Relaxed structures: BiSbTe3

In a sheet of BiSbTe3, every Bi atom was replaced by Sc, Ga or In. Each began in the structure of BiSbTe3, and the atoms and the in-plane lattice relaxed within its symmetry.

A sheet of ScSbTe3, relaxed in PBEsol (GPAW):
10
Lattice="0 4.1296 0 -7.2213 0 0 0 0 20.127" pbc="T T F"
Te -1.007 2.065 6.47
Te -4.93 0 6.597
Sb -2.409 0 7.983
Sc -5.968 2.065 8.292
Te 0 0 10.064
Te -3.611 2.065 10.064
Sc -1.254 2.065 11.835
Sb -4.812 0 12.144
Te -2.291 0 13.53
Te -6.214 2.065 13.657

A sheet of GaSbTe3, unstable to distortion according to a learned potential, relaxed in PBEsol (GPAW):
10
Lattice="0 4.033 0 -7.1044 0 0 0 0 19.9763" pbc="T T F"
Te -1.031 2.017 6.384
Te -4.926 0 6.578
Sb -2.385 0 7.981
Ga -5.931 2.017 8.163
Te 0 0 9.988
Te -3.552 2.017 9.988
Ga -1.173 2.017 11.814
Sb -4.72 0 11.995
Te -2.179 0 13.398
Te -6.074 2.017 13.592

A sheet of InSbTe3, relaxed in PBEsol (GPAW):
10
Lattice="0 4.1957 0 -7.2509 0 0 0 0 20.1934" pbc="T T F"
Te -4.883 0 6.543
Te -1.183 2.098 6.479
Sb -2.44 0 8.112
In -6.041 2.098 8.155
Te 0 0 10.097
Te -3.625 2.098 10.097
In -1.21 2.098 12.039
Sb -4.811 0 12.081
Te -2.368 0 13.65
Te -6.068 2.098 13.714

A sheet of InSbTe3, held on the lattice of BiSbTe3, relaxed in PBEsol (GPAW):
10
Lattice="0 4.2779 0 -7.4375 0 0 0 0 20.5077" pbc="T T F"
Te -1.203 2.139 6.73
Te -4.985 0 6.781
Sb -2.491 0 8.327
In -6.185 2.139 8.332
Te 0 0 10.254
Te -3.719 2.139 10.254
Sb -4.946 0 12.181
In -1.253 2.139 12.175
Te -2.453 0 13.727
Te -6.234 2.139 13.778
